Relaxed structures: HfSn2SiO8

In HfSn2SiO8, every Sn atom was replaced by Ti, Ge or Zr. Each began in the structure of HfSn2SiO8, and the atoms and the lattice relaxed within its symmetry.

HfSn2SiO8 (Pmmn), relaxed in r2SCAN (VASP):
{"group": "Pmmn", "origin": 2, "cell": {"a": 6.543, "b": 6.563, "c": 6.167}, "sites": [["Hf", "2b", 0.25, 0.75, 0.7608], ["O", "4e", 0.25, 0.0652, 0.7823], ["O", "4e", 0.25, 0.066, 0.2243], ["O", "4f", 0.0286, 0.75, 0.9948], ["O", "4f", 0.0573, 0.75, 0.496], ["Si", "2a", 0.25, 0.25, 0.9987], ["Sn", "2a", 0.25, 0.25, 0.5036], ["Sn", "2b", 0.25, 0.75, 0.2361]]}

HfSn2SiO8 (Pmmn), relaxed in PBEsol (GPAW):
{"group": "Pmmn", "origin": 2, "cell": {"a": 6.559, "b": 6.581, "c": 6.178}, "sites": [["Hf", "2b", 0.25, 0.75, 0.7602], ["O", "4e", 0.25, 0.0654, 0.7811], ["O", "4e", 0.25, 0.0659, 0.2252], ["O", "4f", 0.0291, 0.75, 0.9953], ["O", "4f", 0.057, 0.75, 0.4945], ["Si", "2a", 0.25, 0.25, 0.9982], ["Sn", "2a", 0.25, 0.25, 0.5037], ["Sn", "2b", 0.25, 0.75, 0.236]]}

HfTi2SiO8 (Pmmn), unstable to distortion according to a learned potential, relaxed in PBEsol (GPAW):
{"group": "Pmmn", "origin": 2, "cell": {"a": 6.427, "b": 6.48, "c": 5.932}, "sites": [["Hf", "2b", 0.25, 0.75, 0.7495], ["O", "4e", 0.25, 0.065, 0.2293], ["O", "4e", 0.25, 0.0669, 0.7678], ["O", "4f", 0.0362, 0.75, 0.0111], ["O", "4f", 0.0501, 0.75, 0.4816], ["Si", "2a", 0.25, 0.25, 0.9945], ["Ti", "2a", 0.25, 0.25, 0.4962], ["Ti", "2b", 0.25, 0.75, 0.2388]]}

HfGe2SiO8 (Pmmn), relaxed in PBEsol (GPAW):
{"group": "Pmmn", "origin": 2, "cell": {"a": 6.281, "b": 6.429, "c": 5.889}, "sites": [["Ge", "2a", 0.25, 0.25, 0.5051], ["Ge", "2b", 0.25, 0.75, 0.243], ["Hf", "2b", 0.25, 0.75, 0.7523], ["O", "4e", 0.25, 0.0647, 0.2388], ["O", "4e", 0.25, 0.0673, 0.7632], ["O", "4f", 0.0386, 0.75, 0.0142], ["O", "4f", 0.0495, 0.75, 0.4795], ["Si", "2a", 0.25, 0.25, 0.9927]]}

HfZr2SiO8 (Pmmn), relaxed in PBEsol (GPAW):
{"group": "Pmmn", "origin": 2, "cell": {"a": 6.605, "b": 6.628, "c": 6.222}, "sites": [["Hf", "2a", 0.25, 0.25, 0.2612], ["O", "4e", 0.25, 0.0308, 0.5005], ["O", "4e", 0.25, 0.0573, 0.0016], ["O", "4f", 0.0661, 0.75, 0.72], ["O", "4f", 0.0661, 0.75, 0.2809], ["Si", "2b", 0.25, 0.75, 0.5001], ["Zr", "2a", 0.25, 0.25, 0.7405], ["Zr", "2b", 0.25, 0.75, 0.0003]]}

HfTi2SiO8 (Pmmn), held on the lattice of HfSn2SiO8, relaxed in r2SCAN (VASP):
{"group": "Pmmn", "origin": 2, "cell": {"a": 6.544, "b": 6.563, "c": 6.167}, "sites": [["Hf", "2b", 0.25, 0.75, 0.7506], ["O", "4e", 0.25, 0.0674, 0.7714], ["O", "4e", 0.25, 0.0683, 0.2268], ["O", "4f", 0.0406, 0.75, 0.0119], ["O", "4f", 0.052, 0.75, 0.4869], ["Si", "2a", 0.25, 0.25, 0.9898], ["Ti", "2a", 0.25, 0.25, 0.4925], ["Ti", "2b", 0.25, 0.75, 0.2366]]}

HfTi2SiO8 (Pmmn), held on the lattice of HfSn2SiO8, relaxed in PBEsol (GPAW):
{"group": "Pmmn", "origin": 2, "cell": {"a": 6.559, "b": 6.581, "c": 6.178}, "sites": [["Hf", "2b", 0.25, 0.75, 0.7487], ["O", "4e", 0.25, 0.0674, 0.77], ["O", "4e", 0.25, 0.0686, 0.2281], ["O", "4f", 0.0416, 0.75, 0.0138], ["O", "4f", 0.0513, 0.75, 0.4848], ["Si", "2a", 0.25, 0.25, 0.9887], ["Ti", "2a", 0.25, 0.25, 0.4899], ["Ti", "2b", 0.25, 0.75, 0.2361]]}
